Relaxed structures: WSSe

The S and Se atoms of WSSe were arranged in different patterns on the sites that they share. All patterns used one cell of 12 atoms with 8 of these sites, and the atoms and the lattice relaxed.

WSSe (P-6m2), P-6m2 order with 30% unlike pairs, relaxed in PBE+D3(BJ) (VASP):
{"group": "P-6m2", "cell": {"a": 3.214, "c": 12.465}, "sites": [["S", "2g", 0, 0, 0.3753], ["Se", "2h", "1/3", "2/3", 0.1373], ["W", "1a", 0, 0, 0], ["W", "1d", "1/3", "2/3", 0.5]]}

WSSe (P-6m2), P-6m2 order with 35% unlike pairs, relaxed in PBE+D3(BJ) (VASP):
{"group": "P-6m2", "cell": {"a": 3.215, "c": 24.926}, "sites": [["S", "2g", 0, 0, 0.0623], ["S", "2h", "1/3", "2/3", 0.3125], ["Se", "2g", 0, 0, 0.4313], ["Se", "2h", "1/3", "2/3", 0.1817], ["W", "1c", "1/3", "2/3", 0], ["W", "1d", "1/3", "2/3", 0.5], ["W", "2g", 0, 0, 0.2507]]}

WSSe (P-6m2), P-6m2 order with 5% unlike pairs, relaxed in PBE+D3(BJ) (VASP):
{"group": "P-6m2", "cell": {"a": 3.215, "c": 24.942}, "sites": [["S", "2g", 0, 0, 0.0623], ["S", "2h", "1/3", "2/3", 0.1792], ["Se", "2g", 0, 0, 0.4314], ["Se", "2h", "1/3", "2/3", 0.31], ["W", "1c", "1/3", "2/3", 0], ["W", "1d", "1/3", "2/3", 0.5], ["W", "2g", 0, 0, 0.241]]}
